Relaxed structures: BiSb3Se2Te4

In a sheet of BiSb3Se2Te4, a fraction x of the Te atoms was replaced by S. Every composition used one cell of 10 atoms with 4 of these sites, and the atoms and the in-plane lattice relaxed.

A sheet of BiSb3Se2Te3S, relaxed in PBEsol (VASP):
10
Lattice="4.1204 0 0 0 7.1392 0 0 0 19.9816" pbc="T T F"
Te 2.06 1.15 6.355
S 0 4.781 6.786
Sb 2.06 3.619 8.096
Sb 0 7.052 8.082
Se 0 2.415 9.858
Se 2.06 5.914 9.938
Bi 2.06 1.195 11.739
Sb 0 4.763 11.75
Te 2.06 3.625 13.54
Te 0 7.091 13.554

A sheet of BiSb3Se2Te2S2, relaxed in PBEsol (VASP):
10
Lattice="4.0698 0 0 0 7.041 0 0 0 19.8721" pbc="T T F"
Te 0 4.652 6.251
S 2.035 1.177 6.729
Sb 2.035 3.433 7.967
Sb 0 0.051 8.129
Se 0 2.335 9.908
Se 2.035 5.861 9.861
Bi 2.035 1.127 11.73
Sb 0 4.783 11.825
S 0 6.951 13.168
Te 2.035 3.621 13.586

A sheet of BiSb3Se2TeS3, relaxed in PBEsol (VASP):
10
Lattice="4.0023 0 0 0 6.9306 0 0 0 19.7626" pbc="T T F"
S 0 4.579 6.546
S 2.001 1.158 6.577
Sb 2.001 3.446 7.846
Sb 0 0.011 7.968
Se 0 2.301 9.775
Se 2.001 5.754 9.788
Bi 2.001 1.122 11.643
Sb 0 4.693 11.771
S 0 6.852 13.125
Te 2.001 3.544 13.569

A sheet of BiSb3Se2S4, relaxed in PBEsol (VASP):
10
Lattice="3.9331 0 0 0 6.8523 0 0 0 19.653" pbc="T T F"
S 1.967 1.168 6.504
S 0 4.537 6.462
Sb 1.967 3.415 7.794
Sb 0 0.025 7.953
Se 0 2.27 9.759
Se 1.967 5.706 9.788
Bi 1.967 1.119 11.68
Sb 0 4.59 11.787
S 1.967 3.519 13.163
S 0 6.733 13.173
